Relaxed structures: Mn3Co2Ni7

Biaxial strain was applied to Mn3Co2Ni7 in the (001) plane. Positive strain is tensile. Indices refer to the conventional cell of the ordered crystal (P2/m). On the cubic axes of the simpler crystal in which Co and Ni aren't told apart, (001) is of the type {110}. The atoms and the rest of the lattice relaxed, so that the only stress is the imposed one.

Mn3Co2Ni7 (P2/m), -1.6% biaxial strain in the (001) plane, spin-polarized, relaxed in PBEsol:
{"group": "P2/m", "cell": {"a": 4.873, "b": 3.411, "c": 7.857, "beta": 107.02}, "sites": [["Co", "2n", 0.1642, 0.5, 0.3339], ["Mn", "1c", 0, 0, 0.5], ["Mn", "2m", 0.33, 0, 0.1691], ["Ni", "1b", 0, 0.5, 0], ["Ni", "1e", 0.5, 0.5, 0], ["Ni", "1g", 0.5, 0, 0.5], ["Ni", "2m", 0.1687, 0, 0.8329], ["Ni", "2n", 0.334, 0.5, 0.6658]]}

Mn3Co2Ni7 (P2/m), -0.8% biaxial strain in the (001) plane, spin-polarized, relaxed in PBEsol:
{"group": "P2/m", "cell": {"a": 4.913, "b": 3.439, "c": 7.817, "beta": 107.2}, "sites": [["Co", "2n", 0.1639, 0.5, 0.334], ["Mn", "1c", 0, 0, 0.5], ["Mn", "2m", 0.3297, 0, 0.169], ["Ni", "1b", 0, 0.5, 0], ["Ni", "1e", 0.5, 0.5, 0], ["Ni", "1g", 0.5, 0, 0.5], ["Ni", "2m", 0.1688, 0, 0.8329], ["Ni", "2n", 0.3343, 0.5, 0.6659]]}

Mn3Co2Ni7 (P2/m), +0.8% biaxial strain in the (001) plane, spin-polarized, relaxed in PBEsol:
{"group": "P2/m", "cell": {"a": 4.992, "b": 3.494, "c": 7.752, "beta": 107.51}, "sites": [["Co", "2n", 0.1632, 0.5, 0.3343], ["Mn", "1c", 0, 0, 0.5], ["Mn", "2m", 0.3292, 0, 0.1688], ["Ni", "1b", 0, 0.5, 0], ["Ni", "1e", 0.5, 0.5, 0], ["Ni", "1g", 0.5, 0, 0.5], ["Ni", "2m", 0.169, 0, 0.8329], ["Ni", "2n", 0.3349, 0.5, 0.6661]]}

Mn3Co2Ni7 (P2/m), +1.6% biaxial strain in the (001) plane, spin-polarized, relaxed in PBEsol:
{"group": "P2/m", "cell": {"a": 5.032, "b": 3.522, "c": 7.729, "beta": 107.71}, "sites": [["Co", "2n", 0.163, 0.5, 0.3344], ["Mn", "1c", 0, 0, 0.5], ["Mn", "2m", 0.3292, 0, 0.1686], ["Ni", "1b", 0, 0.5, 0], ["Ni", "1e", 0.5, 0.5, 0], ["Ni", "1g", 0.5, 0, 0.5], ["Ni", "2m", 0.1689, 0, 0.8328], ["Ni", "2n", 0.3351, 0.5, 0.6662]]}

Mn3Co2Ni7 (P2/m), +1.6% biaxial strain in the (001) plane, other dimensions held, spin-polarized, relaxed in PBEsol:
{"group": "P2/m", "cell": {"a": 5.032, "b": 3.522, "c": 7.794, "beta": 107.62}, "sites": [["Co", "2n", 0.1633, 0.5, 0.3346], ["Mn", "1c", 0, 0, 0.5], ["Mn", "2m", 0.3297, 0, 0.1686], ["Ni", "1b", 0, 0.5, 0], ["Ni", "1e", 0.5, 0.5, 0], ["Ni", "1g", 0.5, 0, 0.5], ["Ni", "2m", 0.1684, 0, 0.8327], ["Ni", "2n", 0.3347, 0.5, 0.6661]]}
